Relaxed structures: V3Ge

In V3Ge, one V atom in 24 was replaced by La, Er or Lu. All runs used one cell of 32 atoms, in which the atoms and the lattice relaxed.

La substituting for V in V3Ge (Pm-3n), 1 in 24, relaxed in r2SCAN (our DFT code):
{"group": "I-4m2", "cell": {"a": 9.653, "c": 9.482}, "sites": [["Ge", "8i", 0, 0.231, 0.8793], ["Ge", "8i", 0, 0.2494, 0.3724], ["La", "2d", 0, 0.5, 0.75], ["V", "2a", 0, 0, 0], ["V", "2b", 0, 0, 0.5], ["V", "2c", 0, 0.5, 0.25], ["V", "4e", 0, 0, 0.2553], ["V", "4f", 0, 0.5, 0.0128], ["V", "16j", 0.1261, 0.252, 0.1259], ["V", "16j", 0.1286, 0.2415, 0.6184]]}

La substituting for V in V3Ge (Pm-3n), 1 in 24, relaxed in PBEsol (our DFT code):
{"group": "I-4m2", "cell": {"a": 9.577, "c": 9.418}, "sites": [["Ge", "8i", 0, 0.2318, 0.8797], ["Ge", "8i", 0, 0.2489, 0.3728], ["La", "2d", 0, 0.5, 0.75], ["V", "2a", 0, 0, 0], ["V", "2b", 0, 0, 0.5], ["V", "2c", 0, 0.5, 0.25], ["V", "4e", 0, 0, 0.2555], ["V", "4f", 0, 0.5, 0.0132], ["V", "16j", 0.1262, 0.2515, 0.1256], ["V", "16j", 0.1287, 0.2436, 0.6198]]}

La substituting for V in V3Ge (Pm-3n), 1 in 24, relaxed in vdW-DF3-opt1 (Quantum ESPRESSO):
{"group": "I-4m2", "cell": {"a": 9.592, "c": 9.43}, "sites": [["Ge", "8i", 0, 0.2313, 0.8796], ["Ge", "8i", 0, 0.2487, 0.3726], ["La", "2d", 0, 0.5, 0.75], ["V", "2a", 0, 0, 0], ["V", "2b", 0, 0, 0.5], ["V", "2c", 0, 0.5, 0.25], ["V", "4e", 0, 0, 0.2555], ["V", "4f", 0, 0.5, 0.0142], ["V", "16j", 0.1263, 0.2516, 0.1256], ["V", "16j", 0.1288, 0.2431, 0.6194]]}

Lu substituting for V in V3Ge (Pm-3n), 1 in 24, relaxed in r2SCAN (our DFT code):
{"group": "I-4m2", "cell": {"a": 9.583, "c": 9.507}, "sites": [["Ge", "8i", 0, 0.2407, 0.8774], ["Ge", "8i", 0, 0.2463, 0.3721], ["Lu", "2d", 0, 0.5, 0.75], ["V", "2a", 0, 0, 0], ["V", "2b", 0, 0, 0.5], ["V", "2c", 0, 0.5, 0.25], ["V", "4e", 0, 0, 0.2504], ["V", "4f", 0, 0.5, 0.0212], ["V", "16j", 0.1261, 0.2436, 0.6191], ["V", "16j", 0.1268, 0.2508, 0.1261]]}

Lu substituting for V in V3Ge (Pm-3n), 1 in 24, relaxed in PBEsol (our DFT code):
{"group": "I-4m2", "cell": {"a": 9.519, "c": 9.437}, "sites": [["Ge", "8i", 0, 0.2409, 0.8775], ["Ge", "8i", 0, 0.2468, 0.3725], ["Lu", "2d", 0, 0.5, 0.75], ["V", "2a", 0, 0, 0], ["V", "2b", 0, 0, 0.5], ["V", "2c", 0, 0.5, 0.25], ["V", "4e", 0, 0, 0.2505], ["V", "4f", 0, 0.5, 0.0192], ["V", "16j", 0.1268, 0.2443, 0.62], ["V", "16j", 0.1268, 0.2505, 0.1256]]}

Lu substituting for V in V3Ge (Pm-3n), 1 in 24, relaxed in HSE06 (our DFT code):
{"group": "I-4m2", "cell": {"a": 9.562, "c": 9.465}, "sites": [["Ge", "8i", 0, 0.2392, 0.877], ["Ge", "8i", 0, 0.2453, 0.3712], ["Lu", "2d", 0, 0.5, 0.75], ["V", "2a", 0, 0, 0], ["V", "2b", 0, 0, 0.5], ["V", "2c", 0, 0.5, 0.25], ["V", "4e", 0, 0, 0.2511], ["V", "4f", 0, 0.5, 0.0267], ["V", "16j", 0.1257, 0.242, 0.6162], ["V", "16j", 0.127, 0.2515, 0.1268]]}
